Relaxed structures: Bi2FeAlO6

In Bi2FeAlO6, one Bi atom in 8 (site 2 of 2) was replaced by Ti, Sn or Pb. All runs used one cell of 40 atoms, in which the atoms and the lattice relaxed.

Bi2FeAlO6 (R3), spin-polarized, not the ground state, relaxed in r2SCAN (VASP):
{"group": "R3", "cell": {"a": 5.483, "c": 13.633}, "sites": [["Al", "3a", 0, 0, 0.783], ["Bi", "3a", 0, 0, 0.0059], ["Bi", "3a", 0, 0, 0.5023], ["Fe", "3a", 0, 0, 0.2773], ["O", "9b", 0.0046, 0.4442, 0.0487], ["O", "9b", 0.0232, 0.5676, 0.5438]]}

Ti substituting for Bi (site 2 of 2) in Bi2FeAlO6 (R3), 1 in 8, spin-polarized, not the ground state, relaxed in r2SCAN (VASP):
{"group": "R3", "cell": {"a": 10.891, "c": 13.529}, "sites": [["Al", "3a", 0, 0, 0.2184], ["Al", "9b", 0.1678, 0.3409, 0.5498], ["Bi", "3a", 0, 0, 0.4963], ["Bi", "9b", 0.1629, 0.3365, 0.3232], ["Bi", "9b", 0.1653, 0.3359, 0.8247], ["Fe", "3a", 0, 0, 0.723], ["Fe", "9b", 0.0034, 0.5033, 0.7217], ["O", "9b", 0.006, 0.2915, 0.9501], ["O", "9b", 0.0073, 0.7157, 0.4641], ["O", "9b", 0.0148, 0.227, 0.454], ["O", "9b", 0.034, 0.1459, 0.1201], ["O", "9b", 0.0594, 0.8888, 0.6193], ["O", "9b", 0.1639, 0.674, 0.6248], ["O", "9b", 0.1712, 0.1215, 0.2846], ["O", "9b", 0.1796, 0.059, 0.7867], ["Ti", "3a", 0, 0, 0.0089]]}

Ti substituting for Bi (site 2 of 2) in Bi2FeAlO6 (R3), 1 in 8, spin-polarized, not the ground state, relaxed in PBEsol (VASP):
{"group": "R3", "cell": {"a": 10.878, "c": 13.449}, "sites": [["Al", "3a", 0, 0, 0.2188], ["Al", "9b", 0.1683, 0.3412, 0.55], ["Bi", "3a", 0, 0, 0.4953], ["Bi", "9b", 0.164, 0.3354, 0.8235], ["Bi", "9b", 0.1646, 0.3362, 0.3211], ["Fe", "3a", 0, 0, 0.7239], ["Fe", "9b", 0.0025, 0.502, 0.7226], ["O", "9b", 0.0057, 0.292, 0.9513], ["O", "9b", 0.0076, 0.7142, 0.463], ["O", "9b", 0.0138, 0.2242, 0.4554], ["O", "9b", 0.0341, 0.1463, 0.1204], ["O", "9b", 0.0555, 0.8838, 0.62], ["O", "9b", 0.1661, 0.6735, 0.624], ["O", "9b", 0.1717, 0.1223, 0.2859], ["O", "9b", 0.1808, 0.057, 0.786], ["Ti", "3a", 0, 0, 0.0076]]}

Sn substituting for Bi (site 2 of 2) in Bi2FeAlO6 (R3), 1 in 8, spin-polarized, not the ground state, relaxed in r2SCAN (VASP):
{"group": "R3", "cell": {"a": 10.932, "c": 13.576}, "sites": [["Al", "3a", 0, 0, 0.2194], ["Al", "9b", 0.1668, 0.3377, 0.549], ["Bi", "3a", 0, 0, 0.4963], ["Bi", "9b", 0.1623, 0.3351, 0.3243], ["Bi", "9b", 0.1645, 0.3334, 0.8276], ["Fe", "3a", 0, 0, 0.7218], ["Fe", "9b", 0.0015, 0.5028, 0.7234], ["O", "9b", 0.0036, 0.2878, 0.9509], ["O", "9b", 0.0095, 0.7183, 0.4618], ["O", "9b", 0.0147, 0.2266, 0.4545], ["O", "9b", 0.0392, 0.1508, 0.122], ["O", "9b", 0.0562, 0.8876, 0.6184], ["O", "9b", 0.1474, 0.669, 0.6204], ["O", "9b", 0.1706, 0.1195, 0.2851], ["O", "9b", 0.179, 0.0579, 0.7868], ["Sn", "3a", 0, 0, 0.0054]]}

Sn substituting for Bi (site 2 of 2) in Bi2FeAlO6 (R3), 1 in 8, spin-polarized, not the ground state, relaxed in PBEsol (VASP):
{"group": "R3", "cell": {"a": 10.921, "c": 13.501}, "sites": [["Al", "3a", 0, 0, 0.2198], ["Al", "9b", 0.1671, 0.3374, 0.5492], ["Bi", "3a", 0, 0, 0.4948], ["Bi", "9b", 0.0008, 0.4978, 0.4932], ["Bi", "9b", 0.1634, 0.3348, 0.3223], ["Fe", "3a", 0, 0, 0.7226], ["Fe", "9b", 0.0009, 0.5021, 0.7241], ["O", "9b", 0.003, 0.2882, 0.952], ["O", "9b", 0.0097, 0.7169, 0.4609], ["O", "9b", 0.0139, 0.2239, 0.4556], ["O", "9b", 0.0392, 0.1513, 0.1224], ["O", "9b", 0.0521, 0.8834, 0.619], ["O", "9b", 0.1464, 0.6679, 0.6199], ["O", "9b", 0.1708, 0.1206, 0.2862], ["O", "9b", 0.1797, 0.0562, 0.7866], ["Sn", "3a", 0, 0, 0.0041]]}

Pb substituting for Bi (site 2 of 2) in Bi2FeAlO6 (R3), 1 in 8, spin-polarized, not the ground state, relaxed in r2SCAN (VASP):
{"group": "R3", "cell": {"a": 10.944, "c": 13.605}, "sites": [["Al", "3a", 0, 0, 0.2182], ["Al", "9b", 0.0004, 0.501, 0.2166], ["Bi", "3a", 0, 0, 0.4956], ["Bi", "9b", 0.002, 0.5025, 0.9927], ["Bi", "9b", 0.1665, 0.3357, 0.831], ["Fe", "3a", 0, 0, 0.7212], ["Fe", "9b", 0.0034, 0.5009, 0.7228], ["O", "9b", 0.0006, 0.2761, 0.9533], ["O", "9b", 0.0056, 0.7731, 0.9483], ["O", "9b", 0.0103, 0.2281, 0.4577], ["O", "9b", 0.0125, 0.7283, 0.4531], ["O", "9b", 0.05, 0.8866, 0.6169], ["O", "9b", 0.0633, 0.1637, 0.1301], ["O", "9b", 0.1696, 0.1069, 0.2886], ["O", "9b", 0.1783, 0.0599, 0.7887], ["Pb", "3a", 0, 0, 0.9811]]}

Pb substituting for Bi (site 2 of 2) in Bi2FeAlO6 (R3), 1 in 8, spin-polarized, not the ground state, relaxed in PBEsol (VASP):
{"group": "R3", "cell": {"a": 10.922, "c": 13.51}, "sites": [["Al", "3a", 0, 0, 0.219], ["Al", "9b", 0.0002, 0.5014, 0.2165], ["Bi", "3a", 0, 0, 0.493], ["Bi", "9b", 0.0026, 0.5014, 0.9896], ["Bi", "9b", 0.1657, 0.3355, 0.829], ["Fe", "3a", 0, 0, 0.7216], ["Fe", "9b", 0.0029, 0.5018, 0.7234], ["O", "9b", 0.0067, 0.7771, 0.9487], ["O", "9b", 0.0093, 0.2253, 0.4584], ["O", "9b", 0.0138, 0.7252, 0.4531], ["O", "9b", 0.0457, 0.8827, 0.617], ["O", "9b", 0.0549, 0.3879, 0.6211], ["O", "9b", 0.0631, 0.1651, 0.1313], ["O", "9b", 0.1699, 0.1087, 0.2904], ["O", "9b", 0.1779, 0.0555, 0.7888], ["Pb", "3a", 0, 0, 0.9801]]}
